Relaxed structures: HfNbTi2O8

Films of HfNbTi2O8 were cut with (010) or (100) faces. Each has the bulk's composition, and bare surfaces. Indices refer to the conventional cell of the ordered crystal (Cmmm). The in-plane lattice was held at the bulk's, and all atoms relaxed.

HfNbTi2O8 (Cmmm), spin-polarized, relaxed in r2SCAN:
{"group": "Cmmm", "cell": {"a": 6.633, "b": 6.677, "c": 6.153}, "sites": [["Hf", "2c", 0, 0.5, 0.5], ["Nb", "2b", 0, 0.5, 0], ["O", "4g", 0.1935, 0, 0], ["O", "4h", 0.1878, 0, 0.5], ["O", "8n", 0, 0.3013, 0.2404], ["Ti", "4k", 0, 0, 0.2497]]}

The (010) surface of HfNbTi2O8 (Cmmm), 10.0 Å film, spin-polarized, relaxed in r2SCAN:
36
Lattice="6.1531 0 0 0 6.6339 0 0 0 22.3485" pbc="T T F"
O 1.482 0 6.565
O 4.671 0 6.565
Nb 0 0 7.654
O 0 2.075 7.689
O 3.077 2.096 7.685
O 3.077 4.538 7.685
O 0 4.558 7.689
Hf 3.077 0 7.83
Ti 1.538 3.317 7.952
Ti 4.615 3.317 7.952
O 1.481 0 9.203
O 4.672 0 9.203
O 1.528 3.317 9.779
O 4.625 3.317 9.779
Ti 1.525 0 11.174
Ti 4.628 0 11.174
O 0 1.303 11.174
O 3.077 1.267 11.174
Nb 0 3.317 11.174
Hf 3.077 3.317 11.174
O 0 5.331 11.174
O 3.077 5.367 11.174
O 1.528 3.317 12.57
O 4.625 3.317 12.57
O 1.481 0 13.146
O 4.672 0 13.146
Ti 1.538 3.317 14.396
Ti 4.615 3.317 14.396
Hf 3.077 0 14.518
Nb 0 0 14.695
O 0 2.075 14.659
O 3.077 2.096 14.663
O 3.077 4.538 14.663
O 0 4.558 14.659
O 1.482 0 15.783
O 4.671 0 15.783

The (010) surface of HfNbTi2O8 (Cmmm), 10.0 Å film, spin-polarized, relaxed in PBEsol (doubtful):
36
Lattice="6.1004 0 0 0 6.6293 0 0 0 22.3485" pbc="T T F"
O 1.476 0 6.56
O 4.624 0 6.56
Nb 0 0 7.658
O 0 2.075 7.661
O 3.05 2.094 7.672
O 3.05 4.535 7.672
O 0 4.554 7.661
Hf 3.05 0 7.83
Ti 1.524 3.315 7.939
Ti 4.576 3.315 7.939
O 1.457 0 9.206
O 4.644 0 9.206
O 1.497 3.315 9.756
O 4.604 3.315 9.756
Ti 1.519 0 11.174
Ti 4.581 0 11.174
O 0 1.323 11.174
O 3.05 1.265 11.174
Nb 0 3.315 11.174
Hf 3.05 3.315 11.174
O 0 5.306 11.174
O 3.05 5.364 11.174
O 1.497 3.315 12.592
O 4.604 3.315 12.592
O 1.457 0 13.142
O 4.644 0 13.142
Ti 1.524 3.315 14.41
Ti 4.576 3.315 14.41
Hf 3.05 0 14.518
Nb 0 0 14.691
O 0 2.075 14.688
O 3.05 2.094 14.676
O 3.05 4.535 14.676
O 0 4.554 14.688
O 1.476 0 15.789
O 4.624 0 15.789

The (100) surface of HfNbTi2O8 (Cmmm), 9.9 Å film, spin-polarized, relaxed in r2SCAN:
36
Lattice="6.1531 0 0 0 6.6763 0 0 0 22.2073" pbc="T T F"
O 3.077 3.338 6.549
O 0 3.338 6.595
O 1.49 1.287 7.542
O 4.663 1.287 7.542
O 1.49 5.389 7.542
O 4.663 5.389 7.542
Ti 1.548 3.338 7.592
Ti 4.605 3.338 7.592
Hf 3.077 0 7.815
Nb 0 0 7.967
O 3.077 3.338 9.026
O 0 3.338 9.12
O 3.077 0 9.743
O 0 0 9.788
Ti 1.631 0 11.104
Ti 4.522 0 11.104
O 1.495 1.947 11.104
O 4.658 1.947 11.104
Nb 0 3.338 11.104
Hf 3.077 3.338 11.104
O 1.495 4.729 11.104
O 4.658 4.729 11.104
O 0 0 12.419
O 3.077 0 12.464
O 0 3.338 13.087
O 3.077 3.338 13.181
Nb 0 0 14.24
Hf 3.077 0 14.392
Ti 1.548 3.338 14.615
Ti 4.605 3.338 14.615
O 1.49 1.287 14.666
O 4.663 1.287 14.666
O 1.49 5.389 14.666
O 4.663 5.389 14.666
O 0 3.338 15.613
O 3.077 3.338 15.658

The (100) surface of HfNbTi2O8 (Cmmm), 9.9 Å film, spin-polarized, relaxed in PBEsol:
36
Lattice="6.1004 0 0 0 6.6648 0 0 0 22.2073" pbc="T T F"
O 0 3.332 6.59
O 3.05 3.332 6.556
O 1.463 1.285 7.541
O 4.637 1.285 7.541
O 1.463 5.38 7.541
O 4.637 5.38 7.541
Ti 1.531 3.332 7.603
Ti 4.57 3.332 7.603
Hf 3.05 0 7.808
Nb 0 0 7.978
O 3.05 3.332 9.029
O 0 3.332 9.112
O 3.05 0 9.731
O 0 0 9.8
Ti 1.629 0 11.104
Ti 4.471 0 11.104
O 1.474 1.943 11.104
O 4.627 1.943 11.104
Nb 0 3.332 11.104
Hf 3.05 3.332 11.104
O 1.474 4.721 11.104
O 4.627 4.721 11.104
O 0 0 12.408
O 3.05 0 12.476
O 0 3.332 13.095
O 3.05 3.332 13.178
Nb 0 0 14.229
Hf 3.05 0 14.399
Ti 1.531 3.332 14.604
Ti 4.57 3.332 14.604
O 1.463 1.285 14.667
O 4.637 1.285 14.667
O 1.463 5.38 14.667
O 4.637 5.38 14.667
O 0 3.332 15.618
O 3.05 3.332 15.652
